Relaxed structures: CaMgBiI

In CaMgBiI, every I atom was replaced by Cl or Br. Each began in the structure of CaMgBiI, and the atoms and the lattice relaxed within its symmetry.

CaMgBiI (R-3m), relaxed in vdW-DF3-opt1 (Quantum ESPRESSO):
{"group": "R-3m", "cell": {"a": 4.655, "c": 42.854}, "sites": [["Bi", "6c", 0, 0, 0.38], ["Ca", "6c", 0, 0, 0.0899], ["I", "6c", 0, 0, 0.205], ["Mg", "6c", 0, 0, 0.3107]]}

CaMgBiI (R-3m), relaxed in LDA (VASP):
{"group": "R-3m", "cell": {"a": 4.622, "c": 42.05}, "sites": [["Bi", "6c", 0, 0, 0.3809], ["Ca", "6c", 0, 0, 0.0908], ["I", "6c", 0, 0, 0.2045], ["Mg", "6c", 0, 0, 0.3105]]}

CaMgBiI (R-3m), relaxed in PBEsol+D3 (SIESTA):
{"group": "R-3m", "cell": {"a": 4.645, "c": 42.093}, "sites": [["Bi", "6c", 0, 0, 0.3813], ["Ca", "6c", 0, 0, 0.0914], ["I", "6c", 0, 0, 0.2035], ["Mg", "6c", 0, 0, 0.3106]]}

CaMgBiCl (R-3m), relaxed in rVV10 (our DFT code):
{"group": "R-3m", "cell": {"a": 4.743, "c": 35.364}, "sites": [["Bi", "6c", 0, 0, 0.3907], ["Ca", "6c", 0, 0, 0.1122], ["Cl", "6c", 0, 0, 0.1943], ["Mg", "6c", 0, 0, 0.3056]]}

CaMgBiCl (R-3m), relaxed in r2SCAN+D3(BJ) (our DFT code):
{"group": "R-3m", "cell": {"a": 4.68, "c": 35.04}, "sites": [["Bi", "6c", 0, 0, 0.3899], ["Ca", "6c", 0, 0, 0.1114], ["Cl", "6c", 0, 0, 0.1944], ["Mg", "6c", 0, 0, 0.3056]]}

CaMgBiCl (R-3m), relaxed in vdW-DF3-opt1 (Quantum ESPRESSO):
{"group": "R-3m", "cell": {"a": 4.675, "c": 34.82}, "sites": [["Bi", "6c", 0, 0, 0.3906], ["Ca", "6c", 0, 0, 0.1118], ["Cl", "6c", 0, 0, 0.1944], ["Mg", "6c", 0, 0, 0.3054]]}

CaMgBiCl (R-3m), relaxed in LDA (VASP):
{"group": "R-3m", "cell": {"a": 4.637, "c": 34.326}, "sites": [["Bi", "6c", 0, 0, 0.3914], ["Ca", "6c", 0, 0, 0.1125], ["Cl", "6c", 0, 0, 0.1943], ["Mg", "6c", 0, 0, 0.3054]]}

CaMgBiCl (R-3m), relaxed in PBEsol+D3 (SIESTA):
{"group": "R-3m", "cell": {"a": 4.675, "c": 34.642}, "sites": [["Bi", "6c", 0, 0, 0.3913], ["Ca", "6c", 0, 0, 0.112], ["Cl", "6c", 0, 0, 0.1944], ["Mg", "6c", 0, 0, 0.3055]]}

CaMgBiBr (R-3m), relaxed in HSE06+D3 (VASP):
{"group": "R-3m", "cell": {"a": 4.627, "c": 40.072}, "sites": [["Bi", "6c", 0, 0, 0.383], ["Br", "6c", 0, 0, 0.2028], ["Ca", "6c", 0, 0, 0.0977], ["Mg", "6c", 0, 0, 0.3093]]}

CaMgBiBr (R-3m), relaxed in rVV10 (our DFT code):
{"group": "R-3m", "cell": {"a": 4.742, "c": 38.06}, "sites": [["Bi", "6c", 0, 0, 0.3866], ["Br", "6c", 0, 0, 0.1977], ["Ca", "6c", 0, 0, 0.1039], ["Mg", "6c", 0, 0, 0.3076]]}

CaMgBiBr (R-3m), relaxed in r2SCAN+D3(BJ) (our DFT code):
{"group": "R-3m", "cell": {"a": 4.645, "c": 38.812}, "sites": [["Bi", "6c", 0, 0, 0.3846], ["Br", "6c", 0, 0, 0.2001], ["Ca", "6c", 0, 0, 0.1005], ["Mg", "6c", 0, 0, 0.3084]]}

CaMgBiBr (R-3m), relaxed in LDA (VASP) (doubtful: it relaxed to a cell whose proportions differ from the given one's by over 8%):
{"group": "R-3m", "cell": {"a": 4.677, "c": 35.998}, "sites": [["Bi", "6c", 0, 0, 0.3885], ["Br", "6c", 0, 0, 0.1963], ["Ca", "6c", 0, 0, 0.1066], ["Mg", "6c", 0, 0, 0.3065]]}

CaMgBiBr (R-3m), relaxed in PBEsol+D3 (SIESTA) (doubtful: it relaxed to a cell whose proportions differ from the given one's by over 8%):
{"group": "R-3m", "cell": {"a": 4.71, "c": 36.323}, "sites": [["Bi", "6c", 0, 0, 0.3885], ["Br", "6c", 0, 0, 0.1963], ["Ca", "6c", 0, 0, 0.1062], ["Mg", "6c", 0, 0, 0.3067]]}

CaMgBiBr (R-3m), held on the lattice of CaMgBiI, relaxed in HSE06+D3 (VASP):
{"group": "R-3m", "cell": {"a": 4.671, "c": 44.025}, "sites": [["Bi", "6c", 0, 0, 0.3785], ["Br", "6c", 0, 0, 0.2135], ["Ca", "6c", 0, 0, 0.0892], ["Mg", "6c", 0, 0, 0.3112]]}

CaMgBiBr (R-3m), held on the lattice of CaMgBiI, relaxed in rVV10 (our DFT code):
{"group": "R-3m", "cell": {"a": 4.722, "c": 43.248}, "sites": [["Bi", "6c", 0, 0, 0.3809], ["Br", "6c", 0, 0, 0.2092], ["Ca", "6c", 0, 0, 0.093], ["Mg", "6c", 0, 0, 0.3105]]}

CaMgBiBr (R-3m), held on the lattice of CaMgBiI, relaxed in r2SCAN+D3(BJ) (our DFT code):
{"group": "R-3m", "cell": {"a": 4.663, "c": 43.402}, "sites": [["Bi", "6c", 0, 0, 0.3794], ["Br", "6c", 0, 0, 0.2117], ["Ca", "6c", 0, 0, 0.0906], ["Mg", "6c", 0, 0, 0.3108]]}

CaMgBiBr (R-3m), held on the lattice of CaMgBiI, relaxed in LDA (VASP):
{"group": "R-3m", "cell": {"a": 4.622, "c": 42.046}, "sites": [["Bi", "6c", 0, 0, 0.3812], ["Br", "6c", 0, 0, 0.2108], ["Ca", "6c", 0, 0, 0.0923], ["Mg", "6c", 0, 0, 0.3104]]}

CaMgBiBr (R-3m), held on the lattice of CaMgBiI, relaxed in PBEsol+D3 (SIESTA):
{"group": "R-3m", "cell": {"a": 4.645, "c": 42.092}, "sites": [["Bi", "6c", 0, 0, 0.382], ["Br", "6c", 0, 0, 0.208], ["Ca", "6c", 0, 0, 0.0939], ["Mg", "6c", 0, 0, 0.3103]]}
